Relaxed structures: ZnGeO3

In ZnGeO3, every Ge atom was replaced by Si, Sn or Hf. Each began in the structure of ZnGeO3, and the atoms and the lattice relaxed within its symmetry.

ZnGeO3 (Amm2), relaxed in PBE0+SOC (our DFT code):
{"group": "Amm2", "cell": {"a": 3.007, "b": 5.567, "c": 8.564}, "sites": [["Ge", "2b", 0.5, 0, 0.6329], ["O", "2a", 0, 0, 0.75], ["O", "4e", 0.5, 0.2364, 0.0286], ["Zn", "2a", 0, 0, 0.999]]}

ZnSiO3 (Amm2), relaxed in PBE0+SOC (our DFT code):
{"group": "Amm2", "cell": {"a": 2.881, "b": 5.418, "c": 8.364}, "sites": [["O", "2a", 0, 0, 0.7407], ["O", "4e", 0.5, 0.2487, 0.0332], ["Si", "2b", 0.5, 0, 0.6328], ["Zn", "2a", 0, 0, 0.999]]}

ZnSnO3 (Amm2), relaxed in LDA (GPAW):
{"group": "Amm2", "cell": {"a": 3.151, "b": 5.787, "c": 8.698}, "sites": [["O", "2a", 0, 0, 0.7664], ["O", "4e", 0.5, 0.215, 0.0212], ["Sn", "2b", 0.5, 0, 0.6328], ["Zn", "2a", 0, 0, 0.9974]]}

ZnSnO3 (Amm2), relaxed in PBE0+SOC (our DFT code):
{"group": "Amm2", "cell": {"a": 3.202, "b": 5.858, "c": 8.91}, "sites": [["O", "2a", 0, 0, 0.7624], ["O", "4e", 0.5, 0.2186, 0.0233], ["Sn", "2b", 0.5, 0, 0.6336], ["Zn", "2a", 0, 0, 0.9963]]}

ZnHfO3 (Amm2), unstable to distortion according to a learned potential, relaxed in HSE06 (our DFT code):
{"group": "Amm2", "cell": {"a": 3.275, "b": 5.739, "c": 9.075}, "sites": [["Hf", "2b", 0.5, 0, 0.6423], ["O", "2a", 0, 0, 0.763], ["O", "4e", 0.5, 0.2261, 0.0217], ["Zn", "2a", 0, 0, 0.9902]]}

ZnHfO3 (Amm2), unstable to distortion according to a learned potential, relaxed in PBE0+SOC (our DFT code):
{"group": "Amm2", "cell": {"a": 3.272, "b": 5.738, "c": 9.07}, "sites": [["Hf", "2b", 0.5, 0, 0.6423], ["O", "2a", 0, 0, 0.763], ["O", "4e", 0.5, 0.2261, 0.0217], ["Zn", "2a", 0, 0, 0.9903]]}

ZnSnO3 (Amm2), held on the lattice of ZnGeO3, relaxed in HSE06 (our DFT code):
{"group": "Amm2", "cell": {"a": 3.008, "b": 5.569, "c": 8.568}, "sites": [["O", "2a", 0, 0, 0.7744], ["O", "4e", 0.5, 0.2253, 0.011], ["Sn", "2b", 0.5, 0, 0.6375], ["Zn", "2a", 0, 0, 0.0052]]}

ZnSnO3 (Amm2), held on the lattice of ZnGeO3, relaxed in PBEsol (our DFT code):
{"group": "Amm2", "cell": {"a": 3.009, "b": 5.561, "c": 8.523}, "sites": [["O", "2a", 0, 0, 0.7776], ["O", "4e", 0.5, 0.2238, 0.0078], ["Sn", "2b", 0.5, 0, 0.6375], ["Zn", "2a", 0, 0, 0.0084]]}

ZnSnO3 (Amm2), held on the lattice of ZnGeO3, relaxed in r2SCAN (our DFT code):
{"group": "Amm2", "cell": {"a": 3.005, "b": 5.567, "c": 8.483}, "sites": [["O", "2a", 0, 0, 0.7767], ["O", "4e", 0.5, 0.2245, 0.0084], ["Sn", "2b", 0.5, 0, 0.6373], ["Zn", "2a", 0, 0, 0.0082]]}

ZnSnO3 (Amm2), held on the lattice of ZnGeO3, relaxed in PBE0+SOC (our DFT code):
{"group": "Amm2", "cell": {"a": 3.007, "b": 5.567, "c": 8.564}, "sites": [["O", "2a", 0, 0, 0.7744], ["O", "4e", 0.5, 0.2253, 0.0109], ["Sn", "2b", 0.5, 0, 0.6375], ["Zn", "2a", 0, 0, 0.0053]]}
